Relaxed structures from a DFT study of interstitial H in Ge (Fd-3m)

They can include metastable forms and reference structures, such as a clean host or a free molecule. Learned potentials proposed many of the starting structures, and made any amorphous part.

A periodic cell (Ge128H, charge -1), relaxed in r2SCAN:
129
Lattice="11.353 -11.353 0 11.353 0 11.353 0 -11.353 11.353" pbc="T T T"
Ge 10.588 -9.175 2.077
Ge 7.854 -6.442 2.078
Ge 4.97 -3.547 2.13
Ge 2.128 -0.704 2.131
Ge 9.244 -10.63 3.537
Ge 6.399 -7.785 3.539
Ge 12.064 -13.478 3.554
Ge 3.549 -4.964 3.553
Ge 10.638 -12.06 4.97
Ge 7.805 -9.226 4.956
Ge 13.461 -9.219 4.951
Ge 4.969 -6.391 4.969
Ge 10.641 -6.39 4.951
Ge 7.81 -3.57 4.95
Ge 2.13 -3.546 4.975
Ge 4.971 -0.707 4.971
Ge 12.061 -16.319 6.392
Ge 9.222 -13.487 6.386
Ge 14.903 -13.478 6.395
Ge 6.384 -10.643 6.375
Ge 12.065 -10.648 6.386
Ge 3.54 -7.806 6.383
Ge 9.223 -7.805 6.377
Ge 6.38 -4.964 6.385
Ge 10.64 -14.903 7.814
Ge 7.803 -12.062 7.801
Ge 13.482 -12.059 7.817
Ge 4.966 -9.226 7.8
Ge 10.645 -9.223 7.801
Ge 16.312 -9.207 7.798
Ge 2.125 -6.389 7.812
Ge 7.807 -6.386 7.801
Ge 13.48 -6.389 7.794
Ge 4.971 -3.547 7.816
Ge 10.64 -3.548 7.794
Ge 7.821 -0.717 7.797
Ge 12.052 -19.138 9.239
Ge 9.243 -16.33 9.24
Ge 14.893 -16.318 9.224
Ge 6.387 -13.483 9.223
Ge 12.061 -13.485 9.227
Ge 17.74 -13.471 9.226
Ge 3.542 -10.641 9.22
Ge 9.225 -10.643 9.222
Ge 14.911 -10.642 9.225
Ge 6.382 -7.801 9.22
Ge 12.063 -7.802 9.223
Ge 9.226 -4.965 9.222
H 17.868 -10.517 9.349
Ge 18.839 -9.546 10.315
Ge 7.801 -14.913 10.641
Ge 4.964 -12.063 10.639
Ge 10.64 -12.067 10.646
Ge 2.117 -9.229 10.641
Ge 7.803 -9.223 10.641
Ge 13.481 -9.229 10.639
Ge 4.96 -6.387 10.645
Ge 10.643 -6.385 10.645
Ge 7.8 -3.549 10.639
Ge 13.482 -3.549 10.639
Ge 10.587 -17.797 10.693
Ge 13.455 -14.926 10.651
Ge 16.296 -12.087 10.661
Ge 16.315 -6.352 10.654
Ge 10.678 -0.716 10.653
Ge 9.058 -19.321 11.901
Ge 12.032 -16.349 12.048
Ge 12.053 -21.98 12.086
Ge 14.889 -19.162 12.059
Ge 6.401 -16.327 12.087
Ge 17.735 -16.319 12.063
Ge 3.545 -13.481 12.064
Ge 9.218 -13.49 12.06
Ge 14.873 -13.507 12.052
Ge 20.575 -13.476 12.056
Ge 17.689 -10.693 12.121
Ge 6.382 -10.643 12.062
Ge 12.06 -10.644 12.064
Ge 9.221 -7.804 12.066
Ge 14.905 -7.807 12.056
Ge 12.063 -4.964 12.065
Ge 13.467 -17.744 13.478
Ge 10.639 -14.914 13.478
Ge 16.307 -14.904 13.479
Ge 7.802 -12.067 13.481
Ge 13.478 -12.074 13.479
Ge 19.167 -12.064 13.502
Ge 4.96 -9.225 13.481
Ge 10.641 -9.228 13.486
Ge 16.32 -9.215 13.502
Ge 7.8 -6.385 13.487
Ge 13.489 -6.386 13.48
Ge 10.643 -3.54 13.481
Ge 14.898 -21.996 14.907
Ge 12.038 -19.174 14.875
Ge 17.733 -19.16 14.904
Ge 9.208 -16.343 14.875
Ge 14.894 -16.327 14.894
Ge 20.58 -16.318 14.901
Ge 6.384 -13.484 14.906
Ge 12.054 -13.487 14.895
Ge 17.738 -13.488 14.894
Ge 9.22 -10.648 14.903
Ge 14.893 -10.643 14.894
Ge 12.062 -7.801 14.899
Ge 16.309 -17.742 16.32
Ge 13.477 -14.905 16.315
Ge 19.153 -14.901 16.315
Ge 10.64 -12.074 16.32
Ge 16.317 -12.066 16.311
Ge 7.799 -9.231 16.323
Ge 13.48 -9.23 16.314
Ge 10.641 -6.389 16.327
Ge 14.882 -19.17 17.722
Ge 20.572 -19.162 17.745
Ge 12.055 -16.325 17.733
Ge 17.737 -16.317 17.728
Ge 9.209 -13.499 17.721
Ge 14.898 -13.483 17.732
Ge 12.064 -10.644 17.727
Ge 17.737 -21.996 17.75
Ge 19.166 -17.709 19.153
Ge 16.319 -14.901 19.154
Ge 13.48 -12.064 19.153
Ge 10.674 -9.216 19.153
Ge 20.659 -22.043 20.534
Ge 17.693 -19.076 20.535
Ge 14.892 -16.316 20.572
Ge 12.066 -13.49 20.572

A periodic cell (Ge128H, atomic moments summing to 0.5 μB), relaxed in r2SCAN:
129
Lattice="11.353 -11.353 0 11.353 0 11.353 0 -11.353 11.353" pbc="T T T"
Ge 7.767 -6.345 2.142
Ge 4.98 -3.558 2.138
Ge 2.195 -0.775 2.134
Ge 10.389 -8.97 2.392
Ge 12.057 -13.486 3.539
Ge 3.543 -4.965 3.547
Ge 9.155 -10.655 3.614
Ge 6.373 -7.798 3.552
Ge 10.651 -12.062 4.971
Ge 7.771 -9.21 5.002
Ge 13.477 -9.232 4.971
Ge 4.961 -6.379 4.974
Ge 10.63 -6.347 5.004
Ge 2.13 -3.544 4.969
Ge 7.8 -3.537 4.972
Ge 4.966 -0.705 4.972
Ge 12.063 -16.318 6.384
Ge 9.224 -13.486 6.381
Ge 14.898 -13.475 6.386
Ge 6.377 -10.647 6.396
Ge 12.058 -10.64 6.394
Ge 3.543 -7.8 6.388
Ge 9.22 -7.798 6.399
Ge 6.383 -4.959 6.387
Ge 10.649 -14.899 7.805
Ge 7.812 -12.063 7.805
Ge 13.48 -12.064 7.808
Ge 4.98 -9.218 7.791
Ge 10.644 -9.219 7.813
Ge 16.32 -9.225 7.807
Ge 2.128 -6.381 7.812
Ge 7.799 -6.379 7.812
Ge 13.484 -6.39 7.803
Ge 10.64 -3.555 7.794
Ge 4.967 -3.541 7.806
Ge 7.804 -0.707 7.807
Ge 12.054 -19.16 9.22
Ge 9.228 -16.32 9.22
Ge 14.9 -16.312 9.226
Ge 6.395 -13.487 9.217
Ge 12.06 -13.478 9.227
Ge 17.737 -13.474 9.226
Ge 3.587 -10.654 9.184
Ge 9.226 -10.642 9.223
Ge 14.897 -10.64 9.223
Ge 6.382 -7.801 9.225
Ge 12.066 -7.802 9.225
Ge 9.222 -4.962 9.225
Ge 7.814 -14.9 10.643
Ge 13.483 -14.895 10.645
Ge 4.983 -12.066 10.637
Ge 10.647 -12.058 10.646
Ge 16.314 -12.062 10.644
Ge 2.202 -9.212 10.572
Ge 7.807 -9.223 10.638
Ge 13.484 -9.224 10.644
Ge 4.963 -6.383 10.644
Ge 10.643 -6.386 10.639
Ge 16.322 -6.389 10.644
Ge 13.488 -3.562 10.64
Ge 7.803 -3.544 10.644
Ge 10.635 -0.778 10.574
Ge 10.65 -17.733 10.651
Ge 19.154 -9.23 10.651
Ge 0.967 -10.896 11.796
Ge 3.586 -13.517 12.048
Ge 14.906 -19.161 12.069
Ge 9.157 -19.089 12.057
Ge 6.374 -16.303 12.054
Ge 12.059 -16.305 12.065
Ge 17.739 -16.319 12.062
Ge 9.224 -13.475 12.06
Ge 14.898 -13.477 12.066
Ge 20.582 -13.486 12.067
Ge 6.394 -10.643 12.056
Ge 12.064 -10.639 12.062
Ge 17.727 -10.64 12.064
Ge 9.226 -7.806 12.055
Ge 14.899 -7.803 12.06
Ge 12.066 -4.975 12.057
H 11.359 -21.275 12.765
Ge 13.478 -17.733 13.475
Ge 10.643 -14.888 13.485
Ge 16.32 -14.9 13.481
Ge 7.808 -12.06 13.482
Ge 13.483 -12.057 13.484
Ge 19.154 -12.06 13.474
Ge 4.98 -9.227 13.48
Ge 10.647 -9.22 13.478
Ge 16.315 -9.219 13.485
Ge 7.809 -6.389 13.475
Ge 13.485 -6.388 13.482
Ge 10.647 -3.561 13.478
Ge 14.905 -21.989 14.894
Ge 17.745 -19.155 14.899
Ge 9.22 -16.302 14.903
Ge 14.903 -16.323 14.899
Ge 20.577 -16.326 14.899
Ge 6.385 -13.472 14.9
Ge 12.065 -13.474 14.902
Ge 17.743 -13.485 14.899
Ge 9.225 -10.636 14.894
Ge 14.901 -10.64 14.902
Ge 12.063 -7.803 14.897
Ge 12.072 -19.086 14.969
Ge 16.324 -17.743 16.318
Ge 13.483 -14.903 16.315
Ge 19.161 -14.908 16.317
Ge 10.642 -12.057 16.315
Ge 16.324 -12.063 16.315
Ge 7.811 -9.222 16.319
Ge 13.485 -9.219 16.317
Ge 10.649 -6.387 16.319
Ge 17.741 -21.988 17.738
Ge 14.902 -19.16 17.734
Ge 20.58 -19.155 17.735
Ge 12.067 -16.306 17.75
Ge 17.741 -16.324 17.738
Ge 9.225 -13.473 17.736
Ge 14.907 -13.487 17.728
Ge 12.066 -10.643 17.727
Ge 13.489 -12.065 19.143
Ge 10.648 -9.228 19.149
Ge 19.165 -17.743 19.159
Ge 16.325 -14.903 19.154
Ge 12.079 -13.515 20.54
Ge 20.58 -21.987 20.572
Ge 17.742 -19.157 20.575
Ge 14.908 -16.326 20.569

A periodic cell (Ge128H, charge +1), relaxed in r2SCAN:
129
Lattice="11.353 -11.353 0 11.353 0 11.353 0 -11.353 11.353" pbc="T T T"
Ge 10.647 -9.219 2.127
Ge 7.807 -6.386 2.127
Ge 4.962 -3.546 2.128
Ge 2.126 -0.705 2.123
Ge 12.063 -13.481 3.544
Ge 9.224 -10.638 3.544
Ge 6.38 -7.797 3.549
Ge 3.545 -4.964 3.554
Ge 10.642 -12.059 4.952
Ge 7.803 -9.219 4.954
Ge 13.488 -9.218 4.96
Ge 4.965 -6.379 4.968
Ge 10.653 -6.369 4.955
Ge 2.126 -3.542 4.965
Ge 7.804 -3.538 4.964
Ge 4.967 -0.701 4.965
Ge 12.064 -16.317 6.387
Ge 9.238 -13.487 6.373
Ge 14.9 -13.477 6.383
Ge 6.369 -10.629 6.371
Ge 12.066 -10.648 6.371
Ge 3.539 -7.796 6.385
Ge 9.209 -7.768 6.356
Ge 6.379 -4.951 6.385
Ge 10.682 -9.155 7.739
Ge 10.632 -14.912 7.803
Ge 7.756 -12.107 7.757
Ge 13.495 -12.042 7.8
Ge 4.954 -9.217 7.8
Ge 16.328 -9.219 7.8
Ge 2.125 -6.381 7.806
Ge 7.799 -6.366 7.799
Ge 13.489 -6.386 7.803
Ge 4.963 -3.537 7.805
Ge 10.645 -3.544 7.803
Ge 7.809 -0.706 7.805
Ge 8.985 -10.393 8.98
Ge 12.062 -19.156 9.227
Ge 9.224 -16.334 9.227
Ge 14.901 -16.315 9.222
Ge 6.368 -13.488 9.243
Ge 12.112 -13.524 9.193
Ge 17.742 -13.478 9.226
Ge 3.54 -10.639 9.224
Ge 14.918 -10.641 9.228
Ge 6.339 -7.755 9.21
Ge 12.067 -7.79 9.243
Ge 9.222 -4.957 9.224
H 9.955 -11.199 10.066
Ge 10.645 -17.743 10.645
Ge 7.8 -14.918 10.632
Ge 4.95 -12.06 10.642
Ge 16.329 -12.062 10.645
Ge 2.127 -9.22 10.641
Ge 13.498 -9.224 10.635
Ge 19.162 -9.223 10.643
Ge 4.948 -6.361 10.648
Ge 10.642 -6.369 10.642
Ge 16.321 -6.388 10.642
Ge 7.806 -3.541 10.642
Ge 13.48 -3.546 10.637
Ge 10.645 -0.704 10.641
Ge 13.503 -14.917 10.654
Ge 7.729 -9.147 10.66
Ge 10.882 -12.294 10.902
Ge 12.062 -21.991 12.064
Ge 9.224 -19.158 12.068
Ge 14.901 -19.157 12.062
Ge 6.38 -16.323 12.072
Ge 12.067 -16.329 12.067
Ge 17.747 -16.319 12.064
Ge 3.54 -13.485 12.068
Ge 9.182 -13.541 12.128
Ge 14.918 -13.484 12.07
Ge 20.579 -13.476 12.063
Ge 6.373 -10.65 12.06
Ge 12.143 -10.614 12.147
Ge 17.743 -10.639 12.066
Ge 9.236 -7.796 12.062
Ge 14.902 -7.8 12.071
Ge 12.067 -4.96 12.068
Ge 13.491 -17.74 13.483
Ge 10.658 -14.928 13.51
Ge 16.334 -14.904 13.484
Ge 13.53 -12.08 13.528
Ge 19.16 -12.06 13.478
Ge 7.799 -12.046 13.494
Ge 4.967 -9.22 13.48
Ge 10.635 -9.223 13.495
Ge 16.324 -9.222 13.48
Ge 7.809 -6.386 13.482
Ge 13.481 -6.382 13.481
Ge 10.642 -3.544 13.476
Ge 14.901 -21.996 14.898
Ge 12.064 -19.154 14.902
Ge 17.742 -19.159 14.902
Ge 9.215 -16.325 14.914
Ge 14.907 -16.318 14.903
Ge 20.582 -16.318 14.901
Ge 6.378 -13.479 14.904
Ge 12.068 -13.485 14.921
Ge 17.746 -13.477 14.905
Ge 9.226 -10.644 14.918
Ge 14.921 -10.63 14.925
Ge 12.062 -7.798 14.905
Ge 16.323 -17.74 16.315
Ge 13.489 -14.907 16.326
Ge 19.158 -14.906 16.315
Ge 10.648 -12.063 16.327
Ge 16.32 -12.068 16.32
Ge 7.805 -9.219 16.322
Ge 13.478 -9.22 16.32
Ge 10.642 -6.382 16.32
Ge 17.743 -21.996 17.743
Ge 14.905 -19.158 17.74
Ge 20.582 -19.158 17.743
Ge 12.064 -16.319 17.748
Ge 17.741 -16.323 17.741
Ge 9.224 -13.48 17.745
Ge 14.903 -13.482 17.747
Ge 12.065 -10.641 17.745
Ge 19.156 -17.745 19.153
Ge 16.32 -14.908 19.154
Ge 13.481 -12.063 19.156
Ge 10.646 -9.222 19.157
Ge 20.58 -21.993 20.58
Ge 17.741 -19.159 20.584
Ge 14.902 -16.321 20.584
Ge 12.061 -13.478 20.581

A periodic cell (Ge128H, charge +1), relaxed in r2SCAN:
129
Lattice="11.353 -11.353 0 11.353 0 11.353 0 -11.353 11.353" pbc="T T T"
Ge 10.651 -9.23 2.127
Ge 7.846 -6.335 2.086
Ge 4.975 -3.536 2.128
Ge 2.127 -0.715 2.132
Ge 6.617 -8.051 3.306
Ge 12.054 -13.486 3.546
Ge 9.262 -10.689 3.536
Ge 3.491 -4.921 3.519
H 5.539 -7.31 4.338
Ge 10.655 -12.085 4.972
Ge 7.871 -9.296 4.987
Ge 13.482 -9.229 4.966
Ge 10.658 -6.388 4.966
Ge 2.099 -3.529 4.979
Ge 7.81 -3.531 4.955
Ge 4.964 -0.706 4.968
Ge 4.722 -6.162 5.22
Ge 12.04 -16.317 6.395
Ge 9.212 -13.481 6.389
Ge 14.896 -13.476 6.389
Ge 6.369 -10.653 6.388
Ge 12.061 -10.648 6.386
Ge 9.238 -7.801 6.385
Ge 6.432 -4.923 6.44
Ge 3.458 -7.835 6.476
Ge 10.626 -14.895 7.809
Ge 7.799 -12.059 7.809
Ge 13.474 -12.063 7.806
Ge 4.969 -9.225 7.82
Ge 10.645 -9.229 7.803
Ge 16.316 -9.23 7.803
Ge 7.813 -6.407 7.819
Ge 13.483 -6.389 7.799
Ge 10.647 -3.551 7.805
Ge 4.952 -3.534 7.823
Ge 7.802 -0.712 7.803
Ge 2.072 -6.369 7.856
Ge 9.214 -16.323 9.23
Ge 14.893 -16.318 9.243
Ge 6.378 -13.481 9.227
Ge 12.055 -13.483 9.227
Ge 17.745 -13.488 9.228
Ge 3.542 -10.65 9.232
Ge 14.9 -10.65 9.225
Ge 9.221 -10.64 9.226
Ge 6.382 -7.807 9.241
Ge 12.064 -7.808 9.221
Ge 9.232 -4.972 9.227
Ge 12.033 -19.174 9.253
Ge 10.637 -17.732 10.646
Ge 7.803 -14.893 10.64
Ge 13.472 -14.896 10.649
Ge 4.964 -12.065 10.646
Ge 10.64 -12.061 10.638
Ge 16.309 -12.089 10.624
Ge 2.126 -9.228 10.648
Ge 7.805 -9.229 10.647
Ge 13.477 -9.23 10.636
Ge 19.158 -9.23 10.632
Ge 4.961 -6.387 10.65
Ge 10.644 -6.397 10.64
Ge 16.319 -6.389 10.627
Ge 7.805 -3.559 10.639
Ge 13.482 -3.554 10.642
Ge 10.642 -0.717 10.644
Ge 6.367 -16.312 12.048
Ge 17.753 -10.693 12.022
Ge 14.9 -7.803 12.048
Ge 12.064 -22.006 12.065
Ge 9.234 -19.171 12.053
Ge 14.896 -19.161 12.069
Ge 12.059 -16.322 12.07
Ge 17.737 -16.323 12.067
Ge 3.542 -13.484 12.065
Ge 9.222 -13.478 12.064
Ge 14.896 -13.484 12.071
Ge 20.582 -13.5 12.061
Ge 6.379 -10.643 12.067
Ge 12.057 -10.643 12.064
Ge 9.22 -7.805 12.067
Ge 12.063 -4.976 12.059
Ge 16.29 -9.304 13.404
Ge 13.481 -17.74 13.481
Ge 10.645 -14.893 13.476
Ge 16.316 -14.905 13.479
Ge 7.806 -12.056 13.476
Ge 13.473 -12.061 13.479
Ge 19.163 -12.085 13.475
Ge 4.961 -9.226 13.483
Ge 10.635 -9.229 13.478
Ge 7.8 -6.389 13.482
Ge 13.469 -6.408 13.477
Ge 10.646 -3.561 13.48
Ge 14.896 -22 14.905
Ge 12.068 -19.163 14.902
Ge 17.734 -19.162 14.904
Ge 9.242 -16.311 14.919
Ge 14.9 -16.323 14.905
Ge 20.572 -16.324 14.903
Ge 6.385 -13.469 14.903
Ge 12.061 -13.481 14.907
Ge 17.738 -13.492 14.901
Ge 14.898 -10.657 14.916
Ge 9.22 -10.643 14.908
Ge 12.045 -7.808 14.905
Ge 16.317 -17.744 16.318
Ge 13.483 -14.901 16.315
Ge 19.155 -14.906 16.319
Ge 10.639 -12.063 16.318
Ge 16.318 -12.079 16.318
Ge 7.8 -9.226 16.319
Ge 13.465 -9.226 16.312
Ge 10.633 -6.387 16.322
Ge 17.737 -21.998 17.744
Ge 14.9 -19.163 17.741
Ge 20.57 -19.162 17.744
Ge 12.068 -16.316 17.743
Ge 17.735 -16.325 17.739
Ge 9.228 -13.481 17.749
Ge 14.895 -13.487 17.746
Ge 12.058 -10.651 17.746
Ge 19.154 -17.74 19.155
Ge 16.321 -14.903 19.153
Ge 13.479 -12.067 19.159
Ge 10.637 -9.228 19.155
Ge 20.579 -22.005 20.579
Ge 17.738 -19.164 20.574
Ge 14.898 -16.319 20.573
Ge 12.062 -13.486 20.584

A periodic cell (Ge54H, charge +1), relaxed in r2SCAN:
55
Lattice="8.5147 -8.5147 0 8.5147 0 8.5147 0 -8.5147 8.5147" pbc="T T T"
Ge 2.115 -0.723 2.025
Ge 7.786 -6.394 2.106
Ge 4.954 -3.56 2.106
Ge 6.372 -7.8 3.538
Ge 3.541 -4.963 3.54
Ge 9.409 -10.455 3.738
Ge 4.949 -6.39 4.949
Ge 10.609 -6.404 4.945
Ge 7.782 -3.563 4.94
Ge 4.952 -0.731 4.95
Ge 7.765 -9.182 5.007
Ge 2.187 -3.558 5.028
Ge 9.189 -13.486 6.367
Ge 6.363 -10.68 6.364
Ge 12.087 -10.635 6.432
Ge 3.522 -7.822 6.35
Ge 9.219 -7.801 6.408
Ge 6.373 -4.974 6.375
Ge 7.784 -12.074 7.789
Ge 4.937 -9.248 7.752
Ge 10.634 -9.228 7.816
Ge 2.104 -6.401 7.755
Ge 7.768 -6.413 7.784
Ge 13.465 -6.395 7.79
Ge 4.959 -3.574 7.808
Ge 10.618 -3.56 7.758
Ge 7.793 -0.721 7.764
Ge 9.188 -16.316 9.188
Ge 6.369 -13.493 9.213
Ge 12.021 -13.505 9.205
Ge 3.541 -10.683 9.183
Ge 9.202 -10.656 9.214
Ge 14.86 -10.608 9.202
Ge 6.353 -7.848 9.198
Ge 12.051 -7.797 9.232
Ge 9.233 -5.02 9.171
Ge 7.558 -3.796 10.442
Ge 10.615 -12.08 10.619
Ge 7.778 -9.244 10.619
Ge 4.877 -6.475 10.59
Ge 10.626 -6.391 10.649
Ge 13.454 -9.221 10.651
H 16.909 -11.63 11.664
Ge 9.202 -13.495 12.048
Ge 6.366 -10.658 12.049
Ge 12.032 -10.663 12.041
Ge 9.195 -7.824 12.039
Ge 12.004 -16.375 12.069
Ge 14.767 -13.605 12.07
Ge 10.617 -9.238 13.445
Ge 13.44 -12.081 13.454
Ge 7.786 -6.409 13.454
Ge 14.874 -16.328 14.889
Ge 12.038 -13.511 14.886
Ge 9.201 -10.657 14.87

A periodic cell (Ge54H, charge -1), relaxed in r2SCAN:
55
Lattice="8.5147 -8.5147 0 8.5147 0 8.5147 0 -8.5147 8.5147" pbc="T T T"
Ge 7.948 -6.502 1.955
Ge 4.97 -3.54 2.096
Ge 2.164 -0.745 2.235
Ge 6.446 -7.732 3.502
Ge 9.2 -10.641 3.606
Ge 3.556 -4.939 3.556
Ge 4.985 -6.381 4.93
Ge 7.811 -3.544 4.945
Ge 7.776 -9.192 4.973
Ge 10.611 -6.347 4.98
Ge 2.114 -3.551 4.988
Ge 4.956 -0.694 4.989
Ge 9.189 -13.448 6.422
Ge 6.369 -10.611 6.414
Ge 12.047 -10.633 6.413
Ge 9.214 -7.791 6.41
Ge 3.565 -7.75 6.367
Ge 6.378 -4.95 6.384
Ge 7.763 -12.045 7.833
Ge 4.938 -9.191 7.803
Ge 10.63 -9.212 7.827
Ge 7.788 -6.367 7.812
Ge 2.152 -6.321 7.772
Ge 13.464 -6.339 7.835
Ge 4.955 -3.548 7.815
Ge 10.616 -3.511 7.811
Ge 7.723 -0.732 7.774
H 2.008 -9.177 8.06
Ge 1.017 -8.121 8.949
Ge 3.527 -10.613 9.234
Ge 6.373 -7.794 9.24
Ge 9.217 -4.949 9.239
Ge 6.419 -13.506 9.303
Ge 12.041 -13.456 9.26
Ge 9.21 -10.634 9.253
Ge 14.869 -10.632 9.255
Ge 12.055 -7.788 9.252
Ge 10.617 -12.057 10.682
Ge 7.786 -9.212 10.661
Ge 13.48 -9.198 10.678
Ge 4.949 -6.379 10.656
Ge 10.631 -6.366 10.66
Ge 7.795 -3.534 10.655
Ge 9.151 -13.521 12.033
Ge 12.052 -16.288 12.123
Ge 14.882 -13.463 12.085
Ge 6.362 -10.642 12.079
Ge 12.042 -10.618 12.087
Ge 9.211 -7.789 12.083
Ge 13.464 -12.041 13.5
Ge 10.629 -9.201 13.502
Ge 7.787 -6.373 13.5
Ge 14.856 -16.283 14.935
Ge 12.035 -13.455 14.932
Ge 9.189 -10.633 14.903

A periodic cell (Ge54H, charge +1), relaxed in HSE06:
55
Lattice="8.5147 -8.5147 0 8.5147 0 8.5147 0 -8.5147 8.5147" pbc="T T T"
Ge 4.944 -3.521 2.139
Ge 2.176 -0.754 2.15
Ge 7.564 -6.151 2.39
Ge 9.207 -10.65 3.547
Ge 3.535 -4.963 3.548
Ge 6.329 -7.866 3.605
Ge 7.817 -9.234 4.983
Ge 4.959 -6.363 4.967
Ge 10.647 -6.394 4.98
Ge 2.128 -3.536 4.957
Ge 7.784 -3.524 4.979
Ge 4.954 -0.7 4.961
Ge 9.216 -13.475 6.369
Ge 6.39 -10.658 6.394
Ge 12.057 -10.636 6.386
Ge 3.574 -7.828 6.364
Ge 9.22 -7.8 6.401
Ge 6.389 -4.965 6.4
Ge 2.202 -6.334 7.728
Ge 7.753 -0.765 7.743
Ge 7.823 -12.06 7.807
Ge 4.983 -9.228 7.799
Ge 10.641 -9.223 7.796
Ge 7.804 -6.384 7.805
Ge 13.471 -6.4 7.807
Ge 10.645 -3.558 7.802
Ge 4.962 -3.539 7.788
Ge 0.95 -8.031 8.957
Ge 12.083 -13.474 9.239
Ge 6.326 -13.424 9.209
Ge 3.559 -10.652 9.213
Ge 14.894 -10.661 9.242
Ge 9.222 -10.629 9.229
Ge 6.39 -7.806 9.227
Ge 12.046 -7.804 9.229
Ge 9.225 -4.97 9.227
H 8.554 -15.516 9.88
Ge 10.647 -12.047 10.621
Ge 7.803 -9.219 10.639
Ge 13.458 -9.235 10.622
Ge 4.982 -6.385 10.635
Ge 10.638 -6.384 10.639
Ge 7.806 -3.561 10.637
Ge 12.069 -16.298 12.062
Ge 14.901 -13.481 12.071
Ge 9.27 -13.415 12.129
Ge 12.066 -10.654 12.075
Ge 6.38 -10.624 12.067
Ge 9.225 -7.805 12.061
Ge 13.486 -12.069 13.481
Ge 10.642 -9.225 13.463
Ge 7.809 -6.389 13.465
Ge 14.893 -16.303 14.888
Ge 12.07 -13.483 14.909
Ge 9.243 -10.655 14.893

A periodic cell (Ge54H, net moment 1 μB), relaxed in HSE06:
55
Lattice="8.5147 -8.5147 0 8.5147 0 8.5147 0 -8.5147 8.5147" pbc="T T T"
Ge 4.95 -3.525 2.127
Ge 2.188 -0.766 2.132
Ge 7.549 -6.113 2.361
Ge 9.22 -10.647 3.546
Ge 6.339 -7.821 3.594
Ge 3.551 -4.963 3.551
Ge 7.811 -9.221 4.96
Ge 4.957 -6.381 4.971
Ge 10.637 -6.388 4.965
Ge 2.127 -3.549 4.96
Ge 7.801 -3.524 4.98
Ge 4.965 -0.701 4.963
Ge 9.22 -13.482 6.388
Ge 6.389 -10.64 6.388
Ge 12.059 -10.64 6.386
Ge 3.569 -7.805 6.367
Ge 9.221 -7.803 6.395
Ge 6.387 -4.965 6.391
Ge 2.187 -6.368 7.743
Ge 7.79 -0.761 7.747
Ge 7.81 -12.056 7.803
Ge 4.966 -9.224 7.796
Ge 10.642 -9.224 7.799
Ge 7.803 -6.382 7.802
Ge 13.476 -6.389 7.806
Ge 4.964 -3.545 7.794
Ge 10.644 -3.544 7.798
Ge 0.971 -8.068 8.981
Ge 12.066 -13.481 9.231
Ge 6.321 -13.413 9.22
Ge 3.559 -10.652 9.223
Ge 9.22 -10.634 9.232
Ge 14.903 -10.647 9.229
Ge 6.386 -7.808 9.222
Ge 12.054 -7.802 9.232
Ge 9.229 -4.966 9.222
H 8.527 -15.582 9.916
Ge 10.641 -12.056 10.634
Ge 7.799 -9.221 10.642
Ge 13.478 -9.222 10.632
Ge 4.974 -6.386 10.633
Ge 10.642 -6.378 10.642
Ge 7.807 -3.554 10.633
Ge 12.065 -16.308 12.062
Ge 14.9 -13.479 12.066
Ge 9.237 -13.419 12.122
Ge 6.383 -10.639 12.069
Ge 12.065 -10.643 12.069
Ge 9.227 -7.805 12.062
Ge 13.483 -12.063 13.479
Ge 10.644 -9.222 13.471
Ge 7.808 -6.385 13.47
Ge 14.904 -16.31 14.903
Ge 12.062 -13.483 14.904
Ge 9.228 -10.655 14.89

A periodic cell (Ge54H, charge -1), relaxed in HSE06:
55
Lattice="8.5147 -8.5147 0 8.5147 0 8.5147 0 -8.5147 8.5147" pbc="T T T"
Ge 7.495 -6.699 1.78
Ge 4.983 -3.472 2.15
Ge 2.203 -0.693 2.15
Ge 9.252 -10.612 3.563
Ge 6.368 -7.822 3.618
Ge 3.576 -4.933 3.564
Ge 10.602 -6.323 4.917
Ge 7.864 -3.584 4.916
Ge 7.837 -9.196 4.994
Ge 4.992 -6.351 4.992
Ge 2.152 -3.52 4.986
Ge 4.999 -0.674 5.003
Ge 9.242 -13.459 6.412
Ge 6.398 -10.624 6.379
Ge 12.086 -10.616 6.426
Ge 3.563 -7.789 6.378
Ge 9.269 -7.772 6.403
Ge 6.415 -4.919 6.402
Ge 7.818 -12.014 7.807
Ge 4.988 -9.199 7.799
Ge 10.66 -9.197 7.84
Ge 2.172 -6.369 7.806
Ge 7.824 -6.363 7.806
Ge 13.481 -6.35 7.824
Ge 4.99 -3.528 7.838
Ge 10.656 -3.53 7.797
Ge 7.833 -0.704 7.822
Ge 9.331 -16.36 9.209
Ge 6.347 -13.376 9.212
Ge 3.569 -10.62 9.231
Ge 6.404 -7.781 9.241
H 15.096 -7.608 9.21
Ge 9.242 -4.944 9.243
Ge 12.058 -13.443 9.265
Ge 9.259 -10.643 9.266
Ge 14.912 -10.611 9.269
Ge 12.09 -7.788 9.271
Ge 10.568 -12.134 10.723
Ge 7.82 -9.211 10.653
Ge 13.46 -9.242 10.71
Ge 4.974 -6.366 10.654
Ge 10.658 -6.363 10.662
Ge 7.822 -3.529 10.661
Ge 9.022 -13.678 11.928
Ge 12.085 -16.284 12.12
Ge 14.908 -13.461 12.091
Ge 12.029 -10.674 12.074
Ge 6.418 -10.616 12.119
Ge 9.24 -7.792 12.091
Ge 13.465 -12.058 13.5
Ge 10.644 -9.237 13.499
Ge 7.816 -6.37 13.5
Ge 12.038 -13.496 14.908
Ge 9.204 -10.664 14.906
Ge 14.924 -16.29 14.957
